Cubic PdZn3N from first principles

This crystal was modelled from PdCu3N (Pm-3m) by replacing Cu by Zn.

Method
r2SCAN: meta-GGA DFT (our DFT code), gave the structure
HSE06: hybrid DFT (our DFT code), relaxed for itself

Computing times, on virtual CPUs of a shared AMD EPYC server
Method | k-points | One run
r2SCAN (our DFT code) | 10×10×10 | 29 s on 1 CPU
OFR2 (VASP) | 10×10×10 | not given
r2SCAN+rVV10 (our DFT code) | 10×10×10 | 16 s on 1 CPU
HSE12s+SOC (our DFT code) | 8×8×8 | 74 s on 12 CPUs
HSE06 (our DFT code) | 8×8×8 | 22 s on 4 CPUs
One run is the wall time to compute the 5-atom cell from scratch, at fixed geometry with those k-points, plus any analysis of its bands, orbitals and charges, which differs between methods.

A machine-learned potential finds that this structure, once disturbed, distorts and gains at least 103 meV per atom. The plasma energy is the unscreened one, from the bands' slopes on the Fermi surface, which was sampled on a fine grid of its own, and not on the k-mesh. It is not the plasmon's energy, which is shifted by transitions between bands. Among metals that have been measured, Drude fits to optical data mostly come within 10% of such values for simple and noble metals. They are up to about 40% lower for transition metals and their compounds, and lower still for strongly correlated ones. The product ρλ of resistivity and mean free path follows from the Fermi surface alone, which was sampled on a fine grid of its own, and not on the k-mesh. It assumes one mean free path λ for all electrons, and gives neither ρ nor λ by itself. The smaller it is, the less resistivity a thin film's or wire's surfaces add. As a guide to real films it is rough: among metals that have been measured, fits to resistivity against thickness match it for some, and are larger for most, at times tenfold. HSE06 tends to make a metal's bands too wide and its moments too large, so a GGA is often nearer to measurement.

Structure
data_PdZn3N
_symmetry_space_group_name_H-M 'Pm-3m'
_symmetry_Int_Tables_number 221
_cell_length_a 4.045
_cell_length_b 4.045
_cell_length_c 4.045
_cell_angle_alpha 90
_cell_angle_beta 90
_cell_angle_gamma 90
loop_
_atom_site_label
_atom_site_fract_x
_atom_site_fract_y
_atom_site_fract_z
N1 0.5 0.5 0.5
Zn1 0 0.5 0.5
Pd1 0 0 0

Properties
Property | r2SCAN | HSE06
Formation energy (eV/atom) | 0.121 | 0.123
Volume per atom (Å³) | 13.24 | 13.59
Drude plasma energy (mean over directions), in eV | 5.29 | n/a
Resistivity times mean free path, ρλ (mean over directions), in 10⁻¹⁶ Ω m² | 11.2 | n/a

It has no band gap in r2SCAN. It has none in HSE12s+SOC or HSE06 either. The machine-learned potential SevenNet-l3i5 disagrees on the formation energy, giving −0.074 eV/atom. Local-orbital PBEsol in the program SIESTA disagrees on the formation energy, giving −0.059 eV/atom.

Stability
At 0 K, PBEsol in our DFT code finds it unstable, with imaginary vibration at the zone centre (down to 69i cm⁻¹), though local-orbital PBEsol in the program SIESTA finds no imaginary vibration at the zone centre. In r2SCAN it is unstable against its elements.